Relaxed structures: Hf2ZrNbN4

One point defect at a time was put into Hf2ZrNbN4: N vacancy (next to 4 Hf, 1 Nb and 1 Zr); Nb vacancy; C interstitial. The perfect cell has 32 atoms. Its lattice was held, and the atoms relaxed.

Hf2ZrNbN4 (Cmmm), relaxed in r2SCAN:
{"group": "Cmmm", "cell": {"a": 6.375, "b": 9.034, "c": 3.191}, "sites": [["Hf", "4e", 0.25, 0.25, 0], ["N", "4g", 0.25, 0, 0], ["N", "4j", 0, 0.2509, 0.5], ["Nb", "2d", 0, 0, 0.5], ["Zr", "2c", 0, 0.5, 0.5]]}

A neutral N vacancy (next to 4 Hf, 1 Nb and 1 Zr) in Hf2ZrNbN4 (Cmmm), 32-atom cell, relaxed in r2SCAN:
{"group": "Imm2", "cell": {"a": 6.375, "b": 12.764, "c": 9.034}, "sites": [["Hf", "8e", 0.2479, 0.3737, 0.2505], ["Hf", "8e", 0.2494, 0.3764, 0.7504], ["N", "2a", 0, 0, 0.2485], ["N", "2b", 0, 0.5, 0.2492], ["N", "2b", 0, 0.5, 0.7487], ["N", "4d", 0, 0.2494, 0.2517], ["N", "4d", 0, 0.2525, 0.7503], ["N", "8e", 0.2493, 0.1259, 0.0016], ["N", "8e", 0.2496, 0.3749, 0.9986], ["Nb", "2a", 0, 0, 0.9839], ["Nb", "2b", 0, 0.5, 0.0007], ["Nb", "4d", 0, 0.2522, 0.0039], ["Zr", "2a", 0, 0, 0.5057], ["Zr", "2b", 0, 0.5, 0.4967], ["Zr", "4d", 0, 0.25, 0.4998]]}

A neutral N vacancy (next to 4 Hf, 1 Nb and 1 Zr) in Hf2ZrNbN4 (Cmmm), 32-atom cell, relaxed in PBEsol:
{"group": "Imm2", "cell": {"a": 6.337, "b": 12.677, "c": 8.973}, "sites": [["Hf", "8e", 0.2462, 0.1267, 0.7497], ["Hf", "8e", 0.2493, 0.1243, 0.2503], ["N", "2a", 0, 0, 0.2497], ["N", "2a", 0, 0, 0.751], ["N", "2b", 0, 0.5, 0.751], ["N", "4d", 0, 0.2491, 0.2483], ["N", "4d", 0, 0.25, 0.7499], ["N", "8e", 0.2467, 0.3743, 0.9997], ["N", "8e", 0.2486, 0.1249, 0.0009], ["Nb", "2a", 0, 0, 0.9989], ["Nb", "2b", 0, 0.5, 0.0059], ["Nb", "4d", 0, 0.2478, 0.9967], ["Zr", "2a", 0, 0, 0.5025], ["Zr", "2b", 0, 0.5, 0.4988], ["Zr", "4d", 0, 0.2494, 0.5001]]}

A neutral Nb vacancy in Hf2ZrNbN4 (Cmmm), 32-atom cell, relaxed in r2SCAN:
{"group": "Immm", "cell": {"a": 6.375, "b": 9.034, "c": 12.764}, "sites": [["Hf", "16o", 0.245, 0.2421, 0.3756], ["N", "4g", 0, 0.2507, 0], ["N", "4h", 0, 0.2526, 0.5], ["N", "8l", 0, 0.2527, 0.2485], ["N", "8m", 0.2419, 0.5, 0.1294], ["N", "8m", 0.2459, 0, 0.1227], ["Nb", "2a", 0, 0, 0], ["Nb", "4i", 0, 0, 0.2516], ["Zr", "2b", 0, 0.5, 0.5], ["Zr", "2d", 0, 0.5, 0], ["Zr", "4j", 0, 0.5, 0.2575]]}

A neutral Nb vacancy in Hf2ZrNbN4 (Cmmm), 32-atom cell, relaxed in PBEsol:
{"group": "Immm", "cell": {"a": 6.337, "b": 8.973, "c": 12.677}, "sites": [["Hf", "16o", 0.2455, 0.2433, 0.1242], ["N", "4g", 0, 0.2511, 0], ["N", "4h", 0, 0.2496, 0.5], ["N", "8l", 0, 0.2512, 0.2511], ["N", "8m", 0.2446, 0.5, 0.3706], ["N", "8m", 0.2447, 0, 0.3771], ["Nb", "2c", 0, 0, 0.5], ["Nb", "4i", 0, 0, 0.2487], ["Zr", "2b", 0, 0.5, 0.5], ["Zr", "2d", 0, 0.5, 0], ["Zr", "4j", 0, 0.5, 0.2431]]}

A neutral C interstitial in Hf2ZrNbN4 (Cmmm), 32-atom cell, relaxed in r2SCAN:
{"group": "Imm2", "cell": {"a": 6.375, "b": 12.764, "c": 9.034}, "sites": [["C", "2a", 0, 0, 0.6309], ["Hf", "4c", 0.2419, 0.5, 0.2537], ["Hf", "4c", 0.248, 0, 0.245], ["Hf", "8e", 0.249, 0.2475, 0.2482], ["N", "4c", 0.2115, 0.5, 0.9776], ["N", "4c", 0.2417, 0.5, 0.4963], ["N", "4d", 0, 0.1247, 0.2523], ["N", "4d", 0, 0.1458, 0.772], ["N", "4d", 0, 0.3739, 0.2503], ["N", "4d", 0, 0.3765, 0.7487], ["N", "8e", 0.2466, 0.2494, 0.9997], ["Nb", "4d", 0, 0.117, 0.0028], ["Nb", "4d", 0, 0.3726, 0.0038], ["Zr", "4d", 0, 0.1255, 0.4994], ["Zr", "4d", 0, 0.3712, 0.4991]]}

A neutral C interstitial in Hf2ZrNbN4 (Cmmm), 32-atom cell, relaxed in PBEsol:
{"group": "Imm2", "cell": {"a": 6.337, "b": 12.677, "c": 8.973}, "sites": [["C", "2b", 0, 0.5, 0.3705], ["Hf", "4c", 0.2413, 0, 0.7453], ["Hf", "4c", 0.2489, 0.5, 0.7529], ["Hf", "8e", 0.2488, 0.2521, 0.7514], ["N", "4c", 0.2113, 0, 0.0181], ["N", "4c", 0.2499, 0.5, 0.0017], ["N", "4d", 0, 0.124, 0.2499], ["N", "4d", 0, 0.1261, 0.7515], ["N", "4d", 0, 0.357, 0.2307], ["N", "4d", 0, 0.3758, 0.7497], ["N", "8e", 0.2477, 0.2507, 0.0005], ["Nb", "4d", 0, 0.1292, 0.9988], ["Nb", "4d", 0, 0.3768, 0.9979], ["Zr", "4d", 0, 0.1274, 0.4999], ["Zr", "4d", 0, 0.3728, 0.5023]]}
